Relaxed structures: Li2In2STe3

One point defect at a time was put into Li2In2STe3: In vacancy; S-on-Te antisite (site 1 of 2); Te vacancy (site 2 of 2). The perfect cell has 32 atoms. Its lattice was held, and the atoms relaxed.

Li2In2STe3 (C2), relaxed in HSE06:
{"group": "C2", "cell": {"a": 13.617, "b": 6.352, "c": 6.224, "beta": 115.95}, "sites": [["In", "4c", 0.1219, 0.4571, 0.3843], ["Li", "4c", 0.1092, 0.0004, 0.8273], ["S", "2b", 0, 0.2346, 0.5], ["Te", "2a", 0, 0.7216, 0], ["Te", "4c", 0.2493, 0.7167, 0.7668]]}

A neutral In vacancy in Li2In2STe3 (C2), 32-atom cell, spin-polarized, relaxed in HSE06:
31
Lattice="-2.6937 6.3522 5.6107 -2.6937 -6.3522 5.6107 13.6166 0 -0.0714" pbc="T T T"
Li 11.591 0.484 0.899
Te 2.718 1.399 1.388
S 5.417 -1.637 2.772
S -1.331 1.655 2.886
In 10.041 2.735 3.17
Te 8.029 0.902 3.338
In 10.456 -3.474 3.368
In 3.529 -0.37 3.464
Li 6.236 2.83 4.34
Te 1.24 -1.758 4.372
Te 1.302 4.59 4.4
Li 5.961 -2.975 4.576
Li -0.773 0.087 4.674
Te 10.89 -1.702 5.489
Te 4.05 1.461 5.571
Te 10.39 4.194 5.722
Te 4.292 -4.865 5.823
Li 8.901 0.117 6.287
Te 7.739 4.327 6.499
Li 2.171 -3.189 6.627
Li 2.119 3.218 6.721
Te 6.888 -1.643 6.879
Te 0.109 1.314 7.054
In 4.661 -0.201 7.714
In -2.046 -3.293 7.785
In -2.031 2.717 8.047
S 2.772 -1.66 8.489
S -4.028 1.282 8.468
In 0.878 -0.206 9.347
Te 5.427 1.602 9.742
Li -3.378 0.069 10.374

A neutral In vacancy in Li2In2STe3 (C2), 32-atom cell, spin-polarized, relaxed in PBEsol:
31
Lattice="-2.652 6.3208 5.5403 -2.652 -6.3208 5.5403 13.5072 0 -0.0219" pbc="T T T"
Li 11.624 0.454 0.88
Te 2.72 1.405 1.324
S 5.467 -1.518 2.749
S -1.283 1.619 2.836
In 9.953 2.645 3.145
Te 7.947 0.775 3.303
In 10.352 -3.428 3.353
In 3.512 -0.323 3.425
Te 8.017 -4.7 4.147
Li 6.236 2.787 4.331
Te 1.262 -1.747 4.36
Te 1.254 4.568 4.409
Li 5.887 -2.927 4.543
Li -0.741 0.092 4.618
Te 10.798 -1.645 5.467
Te 4.034 1.482 5.545
Te 10.37 4.141 5.663
Te 4.313 -4.867 5.808
Li 8.821 0.186 6.239
Te 7.691 4.337 6.42
Li 2.218 -3.178 6.566
Li 2.162 3.239 6.695
Te 6.866 -1.648 6.817
Te 0.181 1.316 6.963
In -1.99 -3.252 7.687
In 4.644 -0.213 7.672
In -1.98 2.689 7.968
S 2.767 -1.69 8.433
S -3.99 1.268 8.367
In 0.878 -0.213 9.268
Li -3.482 -0.005 10.28

A neutral In vacancy in Li2In2STe3 (C2), 32-atom cell, spin-polarized, relaxed in r2SCAN:
31
Lattice="-2.7014 6.3698 5.6143 -2.7014 -6.3698 5.6143 13.6457 0 -0.0763" pbc="T T T"
Li 11.663 0.49 0.877
Te 2.717 1.398 1.372
S 5.437 -1.629 2.765
S -1.327 1.658 2.889
In 10.063 2.728 3.172
In 10.473 -3.467 3.355
Te 8.057 0.879 3.357
In 3.541 -0.363 3.457
Te 1.252 -1.759 4.38
Li 6.261 2.838 4.352
Te 1.282 4.603 4.411
Li 5.972 -2.98 4.576
Li -0.776 0.086 4.677
Te 10.905 -1.697 5.489
Te 4.064 1.468 5.573
Te 10.435 4.213 5.716
Te 4.3 -4.89 5.818
Li 8.908 0.131 6.28
Te 7.757 4.367 6.49
Li 2.177 -3.207 6.628
Li 2.128 3.225 6.721
Te 6.895 -1.65 6.89
Te 0.108 1.318 7.058
In 4.659 -0.205 7.724
In -2.05 -3.299 7.788
In -2.037 2.722 8.063
S 2.766 -1.675 8.495
S -4.047 1.289 8.472
In 0.863 -0.217 9.354
Te 5.433 1.619 9.741
Li -3.457 0.037 10.387

A neutral S-on-Te antisite (site 1 of 2) in Li2In2STe3 (C2), 32-atom cell, relaxed in HSE06:
32
Lattice="-2.6937 6.3522 5.6107 -2.6937 -6.3522 5.6107 13.6166 0 -0.0714" pbc="T T T"
Li 11.695 0.045 0.91
Te 2.817 1.401 1.291
In 7.383 -0.227 1.966
S 5.473 -1.672 2.76
S -1.286 1.526 2.827
In 10.249 -3.385 3.387
In 3.494 -0.273 3.419
In 10.315 2.917 3.361
Te 8.113 1.389 4.129
Te 1.38 -1.838 4.339
Te 1.333 4.601 4.327
Li 6.068 3.185 4.588
Li 5.804 -3.387 4.67
Li -0.67 0.026 4.688
S 4.115 -5.141 5.575
Te -2.694 -1.72 5.611
Te 4.115 1.408 5.575
Te -2.694 4.576 5.611
Li 2.425 -3.387 6.48
Li 8.9 0.026 6.462
Li 2.162 3.185 6.561
Te 6.849 -1.838 6.811
Te 6.897 4.601 6.822
Te 0.116 1.389 7.021
In 4.735 -0.273 7.731
In -2.02 -3.385 7.763
In -2.086 2.917 7.789
S 9.516 1.526 8.323
S 2.756 -1.672 8.39
In 0.846 -0.227 9.184
Te 5.413 1.401 9.859
Li -3.466 0.045 10.24

A neutral S-on-Te antisite (site 1 of 2) in Li2In2STe3 (C2), 32-atom cell, relaxed in PBEsol:
32
Lattice="-2.652 6.3208 5.5403 -2.652 -6.3208 5.5403 13.5072 0 -0.0219" pbc="T T T"
Li 11.621 0.056 0.951
Te 2.827 1.397 1.255
In 7.347 -0.232 1.973
S 5.443 -1.678 2.765
S -1.256 1.511 2.794
In 10.161 -3.36 3.387
In 3.462 -0.275 3.394
In 10.237 2.903 3.356
Te 8.045 1.378 4.142
Te 1.37 -1.845 4.343
Te 1.309 4.578 4.325
Li 6.02 3.171 4.545
Li 5.729 -3.378 4.62
Li -0.648 0.025 4.622
S 4.102 -5.107 5.529
Te -2.652 -1.686 5.54
Te 4.102 1.417 5.529
Te -2.652 4.571 5.54
Li 2.474 -3.378 6.439
Li 8.851 0.025 6.437
Li 2.183 3.171 6.513
Te 6.833 -1.845 6.716
Te 6.894 4.578 6.734
Te 0.158 1.378 6.916
In -1.958 -3.36 7.672
In 4.741 -0.275 7.665
In -2.034 2.903 7.703
S 2.76 -1.678 8.294
S 9.459 1.511 8.264
In 0.857 -0.232 9.085
Te 5.376 1.397 9.804
Li -3.418 0.056 10.107

A neutral S-on-Te antisite (site 1 of 2) in Li2In2STe3 (C2), 32-atom cell, relaxed in r2SCAN:
32
Lattice="-2.7014 6.3698 5.6143 -2.7014 -6.3698 5.6143 13.6457 0 -0.0763" pbc="T T T"
Li 11.724 0.046 0.908
Te 2.828 1.41 1.286
In 7.4 -0.23 1.965
S 5.484 -1.677 2.76
S -1.286 1.53 2.83
In 10.265 -3.394 3.384
In 3.499 -0.275 3.416
In 10.336 2.923 3.356
Te 8.129 1.394 4.129
Te 1.386 -1.846 4.347
Te 1.333 4.616 4.334
Li 6.074 3.192 4.587
Li 5.798 -3.397 4.661
Li -0.671 0.024 4.689
S 4.121 -5.155 5.576
Te -2.701 -1.722 5.614
Te 4.121 1.412 5.576
Te -2.701 4.589 5.614
Li 2.445 -3.397 6.491
Li 8.914 0.024 6.464
Li 2.168 3.192 6.565
Te 6.857 -1.846 6.806
Te 6.91 4.616 6.819
Te 0.114 1.394 7.023
In 4.744 -0.275 7.736
In -2.022 -3.394 7.768
In -2.094 2.923 7.796
S 9.529 1.53 8.323
S 2.759 -1.677 8.392
In 0.843 -0.23 9.187
Te 5.415 1.41 9.866
Li -3.481 0.046 10.244

A neutral Te vacancy (site 2 of 2) in Li2In2STe3 (C2), 32-atom cell, relaxed in HSE06:
31
Lattice="-2.6937 6.3522 5.6107 -2.6937 -6.3522 5.6107 13.6166 0 -0.0714" pbc="T T T"
Li 11.817 -0.166 0.786
Te 2.715 1.403 1.25
In 7.833 0.206 2.24
S 12.212 1.348 2.639
S 5.761 -1.326 2.769
In 9.861 2.296 3.194
In 10.292 -3.441 3.425
In 3.603 -0.196 3.365
Te 1.408 -1.771 4.138
Te 1.304 4.555 4.301
Li 6.11 -3.012 4.495
Li -0.67 0.014 4.608
Li 5.79 3.438 4.752
Te 10.717 4.151 5.269
Te 4.174 -4.815 5.53
Te -2.682 -1.736 5.634
Te 4.144 1.429 5.594
Li 2.115 -3.132 6.474
Li 2.309 3.362 6.647
Te 6.82 -1.906 6.92
Li 9.002 -0.286 6.925
Te 0.185 1.428 6.902
Te 6.947 4.591 6.911
In 4.737 -0.275 7.745
In -2.086 2.857 7.673
In -2.172 -3.483 7.798
S 2.729 -1.668 8.371
S -4.045 1.469 8.498
In 0.769 -0.221 9.071
Te 5.434 1.385 9.881
Li -3.581 -0.132 10.307

A neutral Te vacancy (site 2 of 2) in Li2In2STe3 (C2), 32-atom cell, relaxed in PBEsol:
31
Lattice="-2.652 6.3208 5.5403 -2.652 -6.3208 5.5403 13.5072 0 -0.0219" pbc="T T T"
Li 11.767 -0.165 0.818
In 7.774 0.205 2.25
S 12.115 1.331 2.655
S 5.724 -1.322 2.752
In 9.776 2.266 3.204
In 3.566 -0.193 3.337
In 10.21 -3.414 3.432
Te 1.39 -1.766 4.135
Te 1.277 4.529 4.308
Li 6.061 -2.999 4.447
Li -0.651 0.03 4.561
Li 5.84 3.37 4.694
Te 10.66 4.132 5.237
Te 4.156 -4.768 5.49
Te 4.132 1.439 5.548
Te -2.631 -1.697 5.566
Li 2.117 -3.12 6.435
Li 2.334 3.347 6.604
Te 0.041 -4.93 6.748
Li 8.928 -0.242 6.829
Te 0.246 1.421 6.816
Te 6.941 4.582 6.839
Te 6.801 -1.919 6.85
In -2.026 2.842 7.588
In -2.13 -3.454 7.717
In 4.735 -0.275 7.681
S 2.738 -1.677 8.295
S -3.987 1.456 8.387
In 0.784 -0.233 8.993
Te 5.402 1.377 9.832
Li -3.559 -0.14 10.165

A neutral Te vacancy (site 2 of 2) in Li2In2STe3 (C2), 32-atom cell, relaxed in r2SCAN:
31
Lattice="-2.7014 6.3698 5.6143 -2.7014 -6.3698 5.6143 13.6457 0 -0.0763" pbc="T T T"
Li 11.848 -0.165 0.785
Te 2.708 1.407 1.246
In 7.84 0.205 2.255
S 12.229 1.357 2.639
S 5.766 -1.34 2.765
In 9.876 2.303 3.206
In 10.313 -3.445 3.421
In 3.605 -0.202 3.361
Te 1.405 -1.773 4.149
Te 1.301 4.569 4.311
Li 6.114 -3.028 4.494
Li -0.677 0.021 4.614
Li 5.841 3.428 4.736
Te 10.748 4.168 5.275
Te 4.175 -4.833 5.539
Te -2.691 -1.731 5.635
Te 4.17 1.433 5.585
Li 2.114 -3.145 6.482
Li 2.325 3.362 6.647
Te 6.833 -1.917 6.922
Li 9.005 -0.264 6.891
Te 0.189 1.43 6.912
Te 6.956 4.613 6.912
In 4.747 -0.276 7.745
In -2.087 2.865 7.685
In -2.187 -3.487 7.807
S 2.736 -1.676 8.371
S -4.06 1.475 8.494
In 0.769 -0.231 9.082
Te 5.445 1.389 9.885
Li -3.602 -0.131 10.304
